Relaxed structures: KNbO3

In KNbO3, one Nb atom in 7 was replaced by Ta or W. All runs used one cell of 35 atoms, in which the atoms and the lattice relaxed.

Ta substituting for Nb in KNbO3 (R3m), 1 in 7, relaxed in r2SCAN (VASP):
{"group": "R3", "cell": {"a": 15.017, "c": 6.975}, "sites": [["K", "3a", 0, 0, 0.5066], ["K", "9b", 0.0475, 0.8088, 0.1711], ["K", "9b", 0.143, 0.4285, 0.5042], ["Nb", "9b", 0.047, 0.8098, 0.6598], ["Nb", "9b", 0.1427, 0.4285, 0.9923], ["O", "9b", 0.0238, 0.905, 0.8529], ["O", "9b", 0.0245, 0.405, 0.8525], ["O", "9b", 0.0711, 0.715, 0.5203], ["O", "9b", 0.0723, 0.2145, 0.5196], ["O", "9b", 0.1189, 0.0234, 0.1857], ["O", "9b", 0.1665, 0.3346, 0.8531], ["O", "9b", 0.1902, 0.7375, 0.1858], ["Ta", "3a", 0, 0, 0.9964]]}

Ta substituting for Nb in KNbO3 (R3m), 1 in 7, relaxed in PBEsol (VASP):
{"group": "R3", "cell": {"a": 14.958, "c": 6.938}, "sites": [["K", "3a", 0, 0, 0.4928], ["K", "9b", 0.0478, 0.2382, 0.1618], ["K", "9b", 0.1422, 0.7142, 0.4948], ["Nb", "9b", 0.0476, 0.2383, 0.6715], ["Nb", "9b", 0.1431, 0.7138, 0.0044], ["O", "9b", 0.0009, 0.4999, 0.4814], ["O", "9b", 0.0232, 0.6187, 0.8143], ["O", "9b", 0.0234, 0.1187, 0.8152], ["O", "9b", 0.0713, 0.8572, 0.4819], ["O", "9b", 0.0715, 0.3573, 0.4819], ["O", "9b", 0.1193, 0.0953, 0.1484], ["O", "9b", 0.1907, 0.4521, 0.1483], ["Ta", "3a", 0, 0, 0.0012]]}

W substituting for Nb in KNbO3 (R3m), 1 in 7, relaxed in r2SCAN (VASP):
{"group": "R-3", "cell": {"a": 14.929, "c": 6.912}, "sites": [["K", "3b", 0, 0, 0.5], ["K", "18f", 0.0475, 0.8101, 0.166], ["Nb", "18f", 0.0492, 0.8095, 0.6634], ["O", "9d", 0, 0.5, 0.5], ["O", "18f", 0.0232, 0.9071, 0.8377], ["O", "18f", 0.0233, 0.405, 0.8314], ["O", "18f", 0.0714, 0.2136, 0.5], ["W", "3a", 0, 0, 0]]}

W substituting for Nb in KNbO3 (R3m), 1 in 7, relaxed in PBEsol (VASP):
{"group": "R-3", "cell": {"a": 14.886, "c": 6.893}, "sites": [["K", "3a", 0, 0, 0], ["K", "18f", 0.0476, 0.2377, 0.6663], ["Nb", "18f", 0.0488, 0.2394, 0.1642], ["O", "9e", 0, 0.5, 0], ["O", "18f", 0.0233, 0.1163, 0.3375], ["O", "18f", 0.0236, 0.6185, 0.3317], ["O", "18f", 0.0712, 0.8578, 0.0001], ["W", "3b", 0, 0, 0.5]]}
